Relaxed structures: Cu2ZrS3

In Cu2ZrS3, a fraction x of the S atoms was replaced by Se. Every composition used one cell of 12 atoms with 6 of these sites, and the atoms and the lattice relaxed.

Cu2ZrS3 (C2/m), relaxed in SG4 (VASP):
{"group": "C2/m", "cell": {"a": 18.206, "b": 3.69, "c": 6.449, "beta": 95.18}, "sites": [["Cu", "4i", 0.043, 0, 0.1705], ["Cu", "4i", 0.2046, 0.5, 0.4516], ["S", "4i", 0.0828, 0.5, 0.3515], ["S", "4i", 0.0841, 0, 0.8338], ["S", "4i", 0.2422, 0, 0.2212], ["Zr", "4i", 0.1489, 0.5, 0.0363]]}

Cu2ZrS3 (C2/m), relaxed in r2SCAN+D3(BJ) (our DFT code):
{"group": "C2/m", "cell": {"a": 18.295, "b": 3.731, "c": 6.442, "beta": 94.98}, "sites": [["Cu", "4i", 0.0422, 0, 0.1769], ["Cu", "4i", 0.204, 0.5, 0.4566], ["S", "4i", 0.0828, 0.5, 0.3529], ["S", "4i", 0.0844, 0, 0.8368], ["S", "4i", 0.2418, 0, 0.2202], ["Zr", "4i", 0.1486, 0.5, 0.0365]]}

Cu2ZrS3 (C2/m), relaxed in HISS (our DFT code):
{"group": "C2/m", "cell": {"a": 18.347, "b": 3.772, "c": 6.717, "beta": 95.41}, "sites": [["Cu", "4i", 0.0407, 0, 0.1767], ["Cu", "4i", 0.1975, 0.5, 0.4879], ["S", "4i", 0.0831, 0.5, 0.343], ["S", "4i", 0.0884, 0, 0.857], ["S", "4i", 0.2427, 0, 0.2112], ["Zr", "4i", 0.151, 0.5, 0.0506]]}

Cu2ZrS3 (C2/m), relaxed in AM05 (SIESTA):
{"group": "C2/m", "cell": {"a": 18.293, "b": 3.722, "c": 6.487, "beta": 95.28}, "sites": [["Cu", "4i", 0.0419, 0, 0.1715], ["Cu", "4i", 0.2044, 0.5, 0.4532], ["S", "4i", 0.0826, 0.5, 0.3492], ["S", "4i", 0.0855, 0, 0.8328], ["S", "4i", 0.2419, 0, 0.2178], ["Zr", "4i", 0.1481, 0.5, 0.036]]}

Cu2ZrSeS2 (Cm), relaxed in PBEsol (our DFT code):
{"group": "Cm", "cell": {"a": 18.479, "b": 3.751, "c": 6.573, "beta": 95.91}, "sites": [["Cu", "2a", 0.0445, 0, 0.1707], ["Cu", "2a", 0.202, 0.5, 0.459], ["Cu", "2a", 0.287, 0, 0.5748], ["Cu", "2a", 0.4587, 0.5, 0.832], ["S", "2a", 0.0832, 0.5, 0.3443], ["S", "2a", 0.0839, 0, 0.8382], ["S", "2a", 0.2569, 0.5, 0.7838], ["S", "2a", 0.4187, 0.5, 0.1545], ["Se", "2a", 0.2453, 0, 0.2223], ["Se", "2a", 0.4181, 0, 0.6264], ["Zr", "2a", 0.1468, 0.5, 0.0349], ["Zr", "2a", 0.355, 0, 0.9591]]}

Cu2ZrSeS2 (Cm), relaxed in r2SCAN (our DFT code):
{"group": "Cm", "cell": {"a": 18.661, "b": 3.8, "c": 6.693, "beta": 96.18}, "sites": [["Cu", "2a", 0.0408, 0, 0.1698], ["Cu", "2a", 0.2126, 0.5, 0.4301], ["Cu", "2a", 0.2994, 0, 0.5338], ["Cu", "2a", 0.4559, 0.5, 0.8281], ["S", "2a", 0.0821, 0, 0.8538], ["S", "2a", 0.2434, 0, 0.2173], ["S", "2a", 0.415, 0.5, 0.1543], ["S", "2a", 0.4162, 0, 0.6605], ["Se", "2a", 0.0823, 0.5, 0.3688], ["Se", "2a", 0.2542, 0.5, 0.7777], ["Zr", "2a", 0.1458, 0.5, 0.0439], ["Zr", "2a", 0.3522, 0, 0.9621]]}

Cu2ZrSeS2 (Cm), relaxed in SG4 (VASP):
{"group": "Cm", "cell": {"a": 18.448, "b": 3.739, "c": 6.584, "beta": 95.68}, "sites": [["Cu", "2a", 0.0442, 0, 0.1687], ["Cu", "2a", 0.2014, 0.5, 0.4597], ["Cu", "2a", 0.2874, 0, 0.5742], ["Cu", "2a", 0.4591, 0.5, 0.8336], ["S", "2a", 0.0826, 0.5, 0.3438], ["S", "2a", 0.0846, 0, 0.8376], ["S", "2a", 0.257, 0.5, 0.784], ["S", "2a", 0.418, 0.5, 0.1551], ["Se", "2a", 0.2453, 0, 0.2227], ["Se", "2a", 0.4186, 0, 0.6265], ["Zr", "2a", 0.147, 0.5, 0.0357], ["Zr", "2a", 0.3547, 0, 0.9584]]}

Cu4Zr2Se3S3 (Cm), relaxed in SG4 (VASP):
{"group": "Cm", "cell": {"a": 18.794, "b": 3.743, "c": 6.623, "beta": 97.46}, "sites": [["Cu", "2a", 0.0476, 0, 0.1657], ["Cu", "2a", 0.21, 0.5, 0.4274], ["Cu", "2a", 0.296, 0, 0.5433], ["Cu", "2a", 0.4517, 0.5, 0.8462], ["S", "2a", 0.0885, 0.5, 0.3413], ["S", "2a", 0.2429, 0, 0.2164], ["S", "2a", 0.4131, 0, 0.6689], ["Se", "2a", 0.0795, 0, 0.8118], ["Se", "2a", 0.254, 0.5, 0.7777], ["Se", "2a", 0.4187, 0.5, 0.1963], ["Zr", "2a", 0.1478, 0.5, 0.036], ["Zr", "2a", 0.3503, 0, 0.9691]]}

Cu4Zr2Se3S3 (Cm), relaxed in r2SCAN+D3(BJ) (our DFT code):
{"group": "Cm", "cell": {"a": 18.898, "b": 3.787, "c": 6.609, "beta": 97.42}, "sites": [["Cu", "2a", 0.0471, 0, 0.1704], ["Cu", "2a", 0.2097, 0.5, 0.4304], ["Cu", "2a", 0.2964, 0, 0.5393], ["Cu", "2a", 0.4522, 0.5, 0.8416], ["S", "2a", 0.0886, 0.5, 0.3416], ["S", "2a", 0.2424, 0, 0.216], ["S", "2a", 0.4128, 0, 0.6687], ["Se", "2a", 0.0797, 0, 0.8138], ["Se", "2a", 0.2547, 0.5, 0.7787], ["Se", "2a", 0.4184, 0.5, 0.1944], ["Zr", "2a", 0.1475, 0.5, 0.035], ["Zr", "2a", 0.3506, 0, 0.9702]]}

Cu4Zr2Se3S3 (Cm), relaxed in HISS (our DFT code):
{"group": "Cm", "cell": {"a": 19.003, "b": 3.829, "c": 6.792, "beta": 96.98}, "sites": [["Cu", "2a", 0.0456, 0, 0.1737], ["Cu", "2a", 0.2058, 0.5, 0.4491], ["Cu", "2a", 0.3014, 0, 0.5177], ["Cu", "2a", 0.4536, 0.5, 0.8378], ["S", "2a", 0.0883, 0.5, 0.3366], ["S", "2a", 0.2418, 0, 0.2115], ["S", "2a", 0.4125, 0, 0.6742], ["Se", "2a", 0.0839, 0, 0.8329], ["Se", "2a", 0.2547, 0.5, 0.7838], ["Se", "2a", 0.4141, 0.5, 0.1762], ["Zr", "2a", 0.1496, 0.5, 0.0471], ["Zr", "2a", 0.3486, 0, 0.9594]]}

Cu4Zr2Se3S3 (Cm), relaxed in AM05 (SIESTA):
{"group": "Cm", "cell": {"a": 18.913, "b": 3.782, "c": 6.694, "beta": 98.05}, "sites": [["Cu", "2a", 0.0469, 0, 0.1672], ["Cu", "2a", 0.2107, 0.5, 0.4266], ["Cu", "2a", 0.297, 0, 0.5383], ["Cu", "2a", 0.4521, 0.5, 0.847], ["S", "2a", 0.0889, 0.5, 0.3379], ["S", "2a", 0.2425, 0, 0.2124], ["S", "2a", 0.413, 0, 0.674], ["Se", "2a", 0.0805, 0, 0.81], ["Se", "2a", 0.254, 0.5, 0.782], ["Se", "2a", 0.4169, 0.5, 0.1993], ["Zr", "2a", 0.1467, 0.5, 0.0361], ["Zr", "2a", 0.3508, 0, 0.9692]]}

Cu4Zr2Se5S (Cm), relaxed in PBEsol (our DFT code):
{"group": "Cm", "cell": {"a": 18.796, "b": 3.792, "c": 6.665, "beta": 95.79}, "sites": [["Cu", "2a", 0.0452, 0, 0.1638], ["Cu", "2a", 0.2117, 0.5, 0.4283], ["Cu", "2a", 0.2931, 0, 0.544], ["Cu", "2a", 0.4541, 0.5, 0.8466], ["S", "2a", 0.2432, 0, 0.2186], ["Se", "2a", 0.0832, 0.5, 0.3667], ["Se", "2a", 0.0834, 0, 0.8254], ["Se", "2a", 0.2542, 0.5, 0.7762], ["Se", "2a", 0.4149, 0.5, 0.1828], ["Se", "2a", 0.4184, 0, 0.6425], ["Zr", "2a", 0.1489, 0.5, 0.046], ["Zr", "2a", 0.3497, 0, 0.9591]]}

Cu4Zr2Se5S (Cm), relaxed in r2SCAN (our DFT code):
{"group": "Cm", "cell": {"a": 19.053, "b": 3.85, "c": 6.779, "beta": 96.3}, "sites": [["Cu", "2a", 0.0457, 0, 0.1551], ["Cu", "2a", 0.2067, 0.5, 0.4615], ["Cu", "2a", 0.2888, 0, 0.5665], ["Cu", "2a", 0.4549, 0.5, 0.8347], ["S", "2a", 0.2567, 0.5, 0.7818], ["Se", "2a", 0.0831, 0.5, 0.3522], ["Se", "2a", 0.0853, 0, 0.8255], ["Se", "2a", 0.2459, 0, 0.2229], ["Se", "2a", 0.4156, 0, 0.6388], ["Se", "2a", 0.4162, 0.5, 0.1663], ["Zr", "2a", 0.1507, 0.5, 0.0426], ["Zr", "2a", 0.3504, 0, 0.9521]]}

Cu4Zr2Se5S (Cm), relaxed in SG4 (VASP):
{"group": "Cm", "cell": {"a": 18.756, "b": 3.779, "c": 6.667, "beta": 95.37}, "sites": [["Cu", "2a", 0.0446, 0, 0.1635], ["Cu", "2a", 0.2112, 0.5, 0.4289], ["Cu", "2a", 0.2938, 0, 0.5427], ["Cu", "2a", 0.4546, 0.5, 0.8476], ["S", "2a", 0.2428, 0, 0.2184], ["Se", "2a", 0.0825, 0.5, 0.3677], ["Se", "2a", 0.0842, 0, 0.8246], ["Se", "2a", 0.2544, 0.5, 0.7756], ["Se", "2a", 0.414, 0.5, 0.1839], ["Se", "2a", 0.4193, 0, 0.6419], ["Zr", "2a", 0.1491, 0.5, 0.0467], ["Zr", "2a", 0.3495, 0, 0.9584]]}

Cu2ZrSe3 (C2/m), relaxed in HSE06 (our DFT code):
{"group": "C2/m", "cell": {"a": 19.302, "b": 3.889, "c": 6.905, "beta": 96.17}, "sites": [["Cu", "4i", 0.0443, 0, 0.1624], ["Cu", "4i", 0.2079, 0.5, 0.445], ["Se", "4i", 0.0835, 0.5, 0.3529], ["Se", "4i", 0.0858, 0, 0.8374], ["Se", "4i", 0.2448, 0, 0.2161], ["Zr", "4i", 0.1477, 0.5, 0.0492]]}

Cu2ZrSe3 (C2/m), relaxed in PBEsol (our DFT code):
{"group": "C2/m", "cell": {"a": 19.038, "b": 3.823, "c": 6.751, "beta": 96.91}, "sites": [["Cu", "4i", 0.046, 0, 0.1582], ["Cu", "4i", 0.2101, 0.5, 0.4353], ["Se", "4i", 0.082, 0, 0.823], ["Se", "4i", 0.0836, 0.5, 0.3587], ["Se", "4i", 0.2458, 0, 0.2175], ["Zr", "4i", 0.1465, 0.5, 0.0426]]}

Cu2ZrSe3 (C2/m), relaxed in SG4 (VASP):
{"group": "C2/m", "cell": {"a": 18.999, "b": 3.811, "c": 6.76, "beta": 96.59}, "sites": [["Cu", "4i", 0.0454, 0, 0.1573], ["Cu", "4i", 0.2096, 0.5, 0.4363], ["Se", "4i", 0.0828, 0, 0.8222], ["Se", "4i", 0.0829, 0.5, 0.3591], ["Se", "4i", 0.2457, 0, 0.2174], ["Zr", "4i", 0.1467, 0.5, 0.0434]]}

Cu2ZrSe3 (C2/m), relaxed in r2SCAN+D3(BJ) (our DFT code):
{"group": "C2/m", "cell": {"a": 19.101, "b": 3.852, "c": 6.763, "beta": 96.47}, "sites": [["Cu", "4i", 0.0451, 0, 0.1611], ["Cu", "4i", 0.2093, 0.5, 0.4383], ["Se", "4i", 0.0831, 0, 0.8261], ["Se", "4i", 0.0832, 0.5, 0.3585], ["Se", "4i", 0.2453, 0, 0.2185], ["Zr", "4i", 0.1468, 0.5, 0.0432]]}
